Gd5Pb3C (P-6c2)

The starting structure is that of Zr5Sn3C (P63/mcm), with Zr replaced by Gd, and Sn replaced by Pb.

VASP relaxed the atoms and the lattice in PBE+U, with PBE PAW potentials (C, Gd, Pb_d), a 520 eV cutoff, Gaussian smearing of 0.1 eV, U = 6 eV on Gd f and 3×3×4 k-points along the computed cell's own vectors. The spins are collinear and spin–orbit coupling is left out, so no moment has an orbital part. An atom's moment is the part within a sphere round it, so the atoms' moments needn't add up to the cell's. In a test, a search of spin orders like the one below ended with antiparallel spins for three in four known antiferromagnets, and with parallel ones for seven in eight ferromagnets.

Computing times, on virtual CPUs of a shared Intel Xeon server
Method | k-points | Work | Runs | Total CPU time
PBE+U (VASP) | 3×3×4 | 1 cell of 18 atoms, relaxed | 6 | 56 h
A total includes any relaxation, mostly from another method's geometry, and further runs for band edges, spin states, other properties or references, whose cells and meshes can differ.

The relaxed crystal lies within 0.1 Å of the higher symmetry P63/mcm. In a test of crystals so near a higher symmetry, about one in twenty had stopped over 1 meV per atom short of its minimum. The PBE+U formation energy is against the pure elements, each relaxed by the same method, and has no fitted corrections. In a test on known compounds, such values lay typically 0.05 eV per atom from measured enthalpies, and over 0.18 in one case of ten. It doesn't show whether the crystal is stable against other compounds.

The crystal is hexagonal (P-6c2). Its 18-atom cell in extended XYZ format, in Å:
18
Lattice="9.2967 0 0 -4.6484 8.0512 0 0 0 6.5674" pbc="T T T"
C 0 0 0
C 0 0 3.284
Gd 4.648 2.684 0
Gd 0 5.367 0
Gd 0 5.367 3.284
Gd 4.648 2.684 3.284
Gd 5.609 6.363 1.642
Gd 8.316 1.676 4.926
Gd 0.981 1.676 1.642
Gd 3.687 6.363 4.926
Gd 7.355 0.012 1.642
Gd 1.942 0.012 4.926
Pb -1.892 3.295 1.642
Pb -2.741 4.765 4.926
Pb 2.741 4.765 1.642
Pb 1.892 3.295 4.926
Pb -0.849 8.042 1.642
Pb 0.849 8.042 4.926

Spin moments in μB, in the same order of atoms:
PBE+U: −0.10 −0.10 7.10 −7.09 −7.09 7.10 6.95 6.95 6.95 6.95 6.95 6.95 0.00 0.00 0.00 0.00 0.00 0.00

Property | Method and value
Net spin moment of the 18-atom cell | PBE+U gives 44.08 μB
Formation energy | PBE+U gives −0.508 eV/atom
Volume | PBE+U gives 27.31 Å³ per atom

In PBE+U the state given has antiparallel spins that don't cancel, and no gap or one of under 0.1 eV. Its spins started with sizes of 7 μB on Gd. The crystal was first relaxed from a start with parallel spins, and two other patterns of signs were then tried at that geometry. The lower lay 3 meV per atom of Gd below the first state, so it was relaxed in its turn and is the one given. The first had parallel spins, with a net moment of 74.33 μB for this cell. So small a difference leaves the true order open. The relaxation kept the symmetry of the atoms and their starting spins. Any distortions of under 0.02 Å were then averaged out. The crystal started in the space group P63/mcm and ended in P-6c2. That change may belong to this one state at 0 K, and need not be seen in a sample.